AgInSn (C2/m)

This crystal was derived from AuInBi (C2/m) by replacing Bi by Sn, then replacing Au by Ag.

How was it computed?
PBEsol: plane-wave DFT (our DFT code), gave the structure
PET-OMat-S: machine-learned potential, relaxed for itself

Computing times, on virtual CPUs of a shared AMD EPYC server
Method | k-points | One run
PBEsol (our DFT code) | 10×10×5 | 83 s on 1 CPU
r2SCAN (VASP) | 10×10×5 | not given
TM (VASP) | 10×10×5 | not given
HSE06 (our DFT code) | 8×8×4 | 72 s on 6 CPUs
HISS+SOC (our DFT code) | 8×8×4 | 3.4 min on 16 CPUs
PET-OMat-S | n/a | under 1 s on 1 CPU
One run is the wall time to compute the 6-atom cell from scratch, at fixed geometry with those k-points, plus any analysis of its bands, orbitals and charges, which differs between methods.

The relaxed crystal lies within 0.1 Å of the higher symmetry R-3m. In a test of crystals so near a higher symmetry, about one in twenty had stopped over 1 meV per atom short of its minimum. PBEsol: This metal's shear constants change too much with the k-mesh or smearing to give. The density of states is a broadened average over interpolated bands, and can be 20% or more from the value at the Fermi level itself.

Where are the atoms?
The crystal is monoclinic (C2/m). Its primitive cell in POSCAR format:
AgInSn
1.0
-3.9189 -2.27 0.0947
-0.0055 -4.5298 0.0236
1.4428 2.2438 8.1029
In Ag Sn
2 2 2
Direct
0.2049 0.2049 0.617
0.7951 0.7951 0.383
0.0877 0.0877 0.2605
0.9123 0.9123 0.7395
0.3733 0.3733 0.1158
0.6267 0.6267 0.8842

What does the calculation predict?
Formation energy (eV/atom): PBEsol gives 0.037, PET-OMat-S gives 0.038
Volume per atom (Å³): PBEsol gives 24.08, PET-OMat-S gives 25.67
Bulk modulus (GPa): PBEsol gives 59, PET-OMat-S gives 42
Density of states at E_F (states/eV per atom): PBEsol gives 0.45
Highest phonon at Γ (cm⁻¹): PBEsol gives 145, PET-OMat-S gives 118

It has no band gap in PBEsol. It has none in HSE06 or HISS+SOC either.

What is known of its stability?
At 0 K, PBEsol finds no imaginary vibration at the zone centre. In PBEsol it is unstable against its elements.